Relaxed structures: Sc3InGa2N6

In Sc3InGa2N6, one N atom in 12 (next to 1 Ga and 5 Sc) was replaced by C or O. All runs used one cell of 24 atoms, in which the atoms and the lattice relaxed.

C substituting for N (next to 1 Ga and 5 Sc) in Sc3InGa2N6 (Cm), 1 in 12, relaxed in r2SCAN:
24
Lattice="6.328 -0.0007 -0.0027 -3.1616 -1.8441 -5.1462 1.5835 6.303 -5.1517" pbc="T T T"
C 0.003 3.519 -8.991
N 3.167 3.532 -8.982
Sc 1.6 2.627 -7.654
Sc 4.735 2.63 -7.654
Sc 3.164 5.366 -7.732
N 0.005 1.746 -6.351
N 1.573 4.473 -6.441
N 4.759 4.471 -6.442
N 3.169 1.754 -6.346
Sc 0.01 -1.832 -5.156
Sc 3.157 -1.831 -5.157
Ga 6.33 3.616 -5.161
Ga 1.585 0.912 -5.14
Ga 4.753 0.901 -5.145
Ga 3.17 3.668 -5.101
N 1.563 2.69 -4.027
N 4.768 2.68 -4.025
N 0.008 -0.022 -3.914
N 3.151 -0.008 -3.918
Sc -1.583 -0.923 -2.583
In 0.004 1.786 -2.598
In 3.162 1.796 -2.604
N 1.583 0.895 -1.243
N 4.744 0.903 -1.239

C substituting for N (next to 1 Ga and 5 Sc) in Sc3InGa2N6 (Cm), 1 in 12, relaxed in PBEsol:
24
Lattice="6.3009 -0.0036 0.0002 -3.1496 -1.8465 -5.1327 1.5715 6.269 -5.1194" pbc="T T T"
C -0.002 3.498 -8.939
N 3.149 3.506 -8.931
Sc 3.147 5.329 -7.69
Sc 1.589 2.6 -7.617
Sc 4.709 2.601 -7.615
N 1.564 4.445 -6.41
N 4.733 4.442 -6.409
N -0.002 1.722 -6.333
N 3.149 1.723 -6.331
Sc 0.01 -1.836 -5.138
Sc 3.143 -1.835 -5.138
Ga 1.569 0.897 -5.121
Ga 4.72 0.886 -5.124
Ga 6.297 3.607 -5.134
Ga 3.148 3.665 -5.071
N 1.557 2.678 -4.017
N 4.744 2.667 -4.012
N 0.014 -0.038 -3.898
N 3.144 -0.024 -3.902
Sc -1.574 -0.922 -2.573
In 0.002 1.769 -2.586
In 3.145 1.778 -2.589
N 1.576 0.871 -1.231
N 4.724 0.879 -1.225

C substituting for N (next to 1 Ga and 5 Sc) in Sc3InGa2N6 (Cm), 1 in 12, relaxed in r2SCAN+rVV10:
24
Lattice="6.3141 -0.0017 -0.0004 -3.1562 -1.8382 -5.1358 1.5772 6.2897 -5.1417" pbc="T T T"
C -0.001 3.513 -8.973
N 3.157 3.525 -8.963
Sc 3.155 5.355 -7.716
Sc 1.592 2.62 -7.639
Sc 4.721 2.622 -7.638
N 1.567 4.463 -6.427
N 4.746 4.461 -6.427
N 0.001 1.744 -6.337
N 3.158 1.754 -6.329
Sc 0.009 -1.826 -5.144
Sc 3.149 -1.825 -5.144
Ga 1.577 0.91 -5.129
Ga 4.738 0.899 -5.134
Ga 6.314 3.61 -5.149
Ga 3.16 3.658 -5.096
N 1.557 2.685 -4.016
N 4.756 2.675 -4.014
N 0.01 -0.022 -3.904
N 3.146 -0.008 -3.908
Sc -1.578 -0.918 -2.577
In 0.003 1.784 -2.593
In 3.153 1.793 -2.599
N 1.579 0.895 -1.239
N 4.734 0.902 -1.234

O substituting for N (next to 1 Ga and 5 Sc) in Sc3InGa2N6 (Cm), 1 in 12, relaxed in r2SCAN:
24
Lattice="6.2525 -0.0001 -0.0002 -3.1261 -1.8989 -5.1621 1.5632 6.2733 -5.0888" pbc="T T T"
Sc 1.577 4.374 -10.224
Sc 4.677 4.38 -10.222
N 3.127 3.491 -8.92
O 0.001 3.564 -8.865
Sc 1.571 2.587 -7.676
Sc 4.681 2.587 -7.675
Sc 3.129 5.325 -7.65
N 3.124 1.684 -6.35
N 0.001 1.701 -6.323
N 1.572 4.403 -6.344
N 4.682 4.403 -6.345
Ga 3.127 3.39 -5.264
Ga -1.547 0.805 -5.146
Ga 1.545 0.823 -5.14
Ga -0.001 3.544 -5.148
N 1.581 2.721 -4.001
N 4.67 2.725 -3.999
N -0.006 -0.037 -3.912
N 3.134 -0.04 -3.913
In 0.003 1.773 -2.587
In 3.124 1.784 -2.583
Sc 4.687 -0.909 -2.536
N 1.562 0.9 -1.217
N 4.69 0.887 -1.221

O substituting for N (next to 1 Ga and 5 Sc) in Sc3InGa2N6 (Cm), 1 in 12, relaxed in PBEsol:
24
Lattice="6.2365 -0.0005 0.0002 -3.1183 -1.8858 -5.1449 1.5586 6.2394 -5.0748" pbc="T T T"
Sc 1.571 4.354 -10.193
Sc 4.665 4.359 -10.191
N 3.118 3.47 -8.892
O 0 3.539 -8.839
Sc 1.565 2.571 -7.65
Sc 4.669 2.571 -7.649
Sc 3.12 5.298 -7.63
N 0.001 1.696 -6.308
N 3.116 1.68 -6.334
N 1.567 4.386 -6.336
N 4.67 4.386 -6.337
Ga 3.119 3.393 -5.25
Ga -1.544 0.815 -5.125
Ga 1.542 0.826 -5.121
Ga -0.001 3.547 -5.129
N 1.577 2.705 -3.992
N 4.659 2.707 -3.991
N -0.007 -0.045 -3.897
N 3.127 -0.047 -3.898
In 0.003 1.76 -2.575
In 3.115 1.77 -2.571
Sc 4.675 -0.905 -2.529
N 1.558 0.882 -1.208
N 4.678 0.872 -1.209

O substituting for N (next to 1 Ga and 5 Sc) in Sc3InGa2N6 (Cm), 1 in 12, relaxed in r2SCAN+rVV10:
24
Lattice="6.2405 -0.0002 0.0001 -3.1202 -1.8892 -5.1482 1.5599 6.2582 -5.0811" pbc="T T T"
Sc 1.573 4.368 -10.203
Sc 4.668 4.373 -10.201
N 3.12 3.483 -8.903
O 0 3.555 -8.85
Sc 1.567 2.582 -7.659
Sc 4.672 2.583 -7.658
Sc 3.122 5.316 -7.637
N 0.001 1.702 -6.307
N 3.118 1.683 -6.335
N 1.569 4.395 -6.333
N 4.672 4.395 -6.334
Ga 3.121 3.39 -5.251
Ga -1.545 0.809 -5.134
Ga 1.544 0.825 -5.129
Ga -0.001 3.542 -5.136
N 1.578 2.714 -3.992
N 4.66 2.719 -3.99
N -0.007 -0.034 -3.903
N 3.128 -0.037 -3.904
In 0.003 1.771 -2.582
In 3.118 1.781 -2.577
Sc 4.678 -0.904 -2.53
N 1.559 0.898 -1.215
N 4.681 0.886 -1.218
